Relaxed structures: Ti5VRh6

Films of Ti5VRh6 with (001) faces were cut to different thicknesses. Each has the bulk's composition, and bare surfaces. Indices refer to the conventional cell of the ordered crystal (Immm). The in-plane lattice was held at the bulk's, and all atoms relaxed.

Ti5VRh6 (Immm), relaxed in r2SCAN+D3(BJ):
{"group": "Immm", "cell": {"a": 4.134, "b": 6.846, "c": 12.086}, "sites": [["Rh", "4h", 0, 0.2838, 0.5], ["Rh", "8l", 0, 0.2303, 0.1668], ["Ti", "2a", 0, 0, 0], ["Ti", "4i", 0, 0, 0.3607], ["Ti", "4j", 0, 0.5, 0.315], ["V", "2d", 0, 0.5, 0]]}

The (001) surface of Ti5VRh6 (Immm), 6.0 Å film, relaxed in r2SCAN:
12
Lattice="6.8814 0 0 0 4.1566 0 0 0 17.4671" pbc="T T F"
Ti 3.441 0 6.53
Rh 1.82 2.078 6.803
Rh 5.061 2.078 6.803
Ti 0 0 7
Rh 1.944 0 8.734
Rh 4.937 0 8.734
V 0 2.078 8.734
Ti 3.441 2.078 8.734
Ti 0 0 10.467
Rh 1.82 2.078 10.664
Rh 5.061 2.078 10.664
Ti 3.441 0 10.937

The (001) surface of Ti5VRh6 (Immm), 6.0 Å film, relaxed in PBEsol:
12
Lattice="6.8556 0 0 0 4.1237 0 0 0 17.4671" pbc="T T F"
Ti 3.428 0 6.547
Rh 1.804 2.062 6.817
Rh 5.052 2.062 6.817
Ti 0 0 6.996
Rh 1.93 0 8.734
Rh 4.925 0 8.734
V 0 2.062 8.734
Ti 3.428 2.062 8.734
Ti 0 0 10.471
Rh 1.804 2.062 10.65
Rh 5.052 2.062 10.65
Ti 3.428 0 10.921

The (001) surface of Ti5VRh6 (Immm), 6.0 Å film, relaxed in r2SCAN+D3(BJ):
12
Lattice="6.8455 0 0 0 4.1344 0 0 0 17.4671" pbc="T T F"
Ti 3.423 0 6.521
Rh 1.805 2.067 6.796
Rh 5.04 2.067 6.796
Ti 0 0 6.982
Rh 1.929 0 8.734
Rh 4.916 0 8.734
V 0 2.067 8.734
Ti 3.423 2.067 8.734
Ti 0 0 10.485
Rh 1.805 2.067 10.671
Rh 5.04 2.067 10.671
Ti 3.423 0 10.946

The (001) surface of Ti5VRh6 (Immm), 12.1 Å film, relaxed in r2SCAN+D3(BJ):
24
Lattice="6.8455 0 0 0 4.1344 0 0 0 23.4974" pbc="T T F"
Ti 3.423 0 6.485
Rh 1.806 2.067 6.786
Rh 5.039 2.067 6.786
Ti 0 0 7.015
Rh 1.938 0 8.73
Rh 4.908 0 8.73
V 0 2.067 8.737
Ti 3.423 2.067 8.664
Ti 0 0 10.438
Rh 1.844 2.067 10.74
Rh 5.002 2.067 10.74
Ti 3.423 0 10.94
Ti 0 2.067 12.558
Rh 1.579 0 12.758
Rh 5.266 0 12.758
Ti 3.423 2.067 13.06
Ti 0 0 14.833
V 3.423 0 14.761
Rh 1.485 2.067 14.768
Rh 5.361 2.067 14.768
Ti 3.423 2.067 16.483
Rh 1.617 0 16.712
Rh 5.229 0 16.712
Ti 0 2.067 17.012

The (001) surface of Ti5VRh6 (Immm), 18.1 Å film, relaxed in r2SCAN:
36
Lattice="6.8814 0 0 0 4.1566 0 0 0 29.5277" pbc="T T F"
Ti 3.441 0 6.452
Rh 1.824 2.078 6.753
Rh 5.058 2.078 6.753
Ti 0 0 6.989
Ti 3.441 2.078 8.626
Rh 1.951 0 8.696
Rh 4.931 0 8.696
V 0 2.078 8.7
Ti 0 0 10.401
Rh 1.86 2.078 10.711
Rh 5.022 2.078 10.711
Ti 3.441 0 10.913
Ti 0 2.078 12.522
Rh 1.592 0 12.736
Rh 5.29 0 12.736
Ti 3.441 2.078 13.072
Ti 0 0 14.764
V 3.441 0 14.764
Rh 1.487 2.078 14.764
Rh 5.394 2.078 14.764
Ti 3.441 2.078 16.456
Rh 1.592 0 16.792
Rh 5.29 0 16.792
Ti 0 2.078 17.006
Ti 3.441 0 18.615
Rh 1.86 2.078 18.817
Rh 5.022 2.078 18.817
Ti 0 0 19.127
Rh 1.951 0 20.832
Rh 4.931 0 20.832
V 0 2.078 20.827
Ti 3.441 2.078 20.902
Ti 0 0 22.539
Rh 1.824 2.078 22.775
Rh 5.058 2.078 22.775
Ti 3.441 0 23.076

The (001) surface of Ti5VRh6 (Immm), 18.1 Å film, relaxed in PBEsol:
36
Lattice="6.8556 0 0 0 4.1237 0 0 0 29.5277" pbc="T T F"
Ti 3.428 0 6.515
Rh 1.808 2.062 6.813
Rh 5.047 2.062 6.813
Ti 0 0 7.045
Rh 1.94 0 8.74
Rh 4.916 0 8.74
Ti 3.428 2.062 8.677
V 0 2.062 8.756
Ti 0 0 10.447
Rh 1.849 2.062 10.738
Rh 5.007 2.062 10.738
Ti 3.428 0 10.946
Ti 0 2.062 12.532
Rh 1.595 0 12.756
Rh 5.261 0 12.756
Ti 3.428 2.062 13.076
Ti 0 0 14.764
V 3.428 0 14.764
Rh 1.486 2.062 14.764
Rh 5.37 2.062 14.764
Ti 3.428 2.062 16.452
Rh 1.595 0 16.771
Rh 5.261 0 16.771
Ti 0 2.062 16.996
Ti 3.428 0 18.582
Rh 1.849 2.062 18.79
Rh 5.007 2.062 18.79
Ti 0 0 19.081
Rh 1.94 0 20.787
Rh 4.916 0 20.787
V 0 2.062 20.771
Ti 3.428 2.062 20.851
Ti 0 0 22.483
Rh 1.808 2.062 22.715
Rh 5.047 2.062 22.715
Ti 3.428 0 23.013

The (001) surface of Ti5VRh6 (Immm), 18.1 Å film, relaxed in r2SCAN+D3(BJ):
36
Lattice="6.8455 0 0 0 4.1344 0 0 0 29.5277" pbc="T T F"
Ti 3.423 0 6.469
Rh 1.806 2.067 6.773
Rh 5.04 2.067 6.773
Ti 0 0 7.007
Ti 3.423 2.067 8.649
Rh 1.939 0 8.721
Rh 4.907 0 8.721
V 0 2.067 8.731
Ti 0 0 10.427
Rh 1.851 2.067 10.73
Rh 4.995 2.067 10.73
Ti 3.423 0 10.93
Ti 0 2.067 12.53
Rh 1.586 0 12.746
Rh 5.26 0 12.746
Ti 3.423 2.067 13.076
Ti 0 0 14.764
V 3.423 0 14.764
Rh 1.481 2.067 14.764
Rh 5.364 2.067 14.764
Ti 3.423 2.067 16.452
Rh 1.586 0 16.781
Rh 5.26 0 16.781
Ti 0 2.067 16.998
Ti 3.423 0 18.598
Rh 1.851 2.067 18.798
Rh 4.995 2.067 18.798
Ti 0 0 19.101
Rh 1.939 0 20.807
Rh 4.907 0 20.807
V 0 2.067 20.796
Ti 3.423 2.067 20.879
Ti 0 0 22.521
Rh 1.806 2.067 22.755
Rh 5.04 2.067 22.755
Ti 3.423 0 23.058
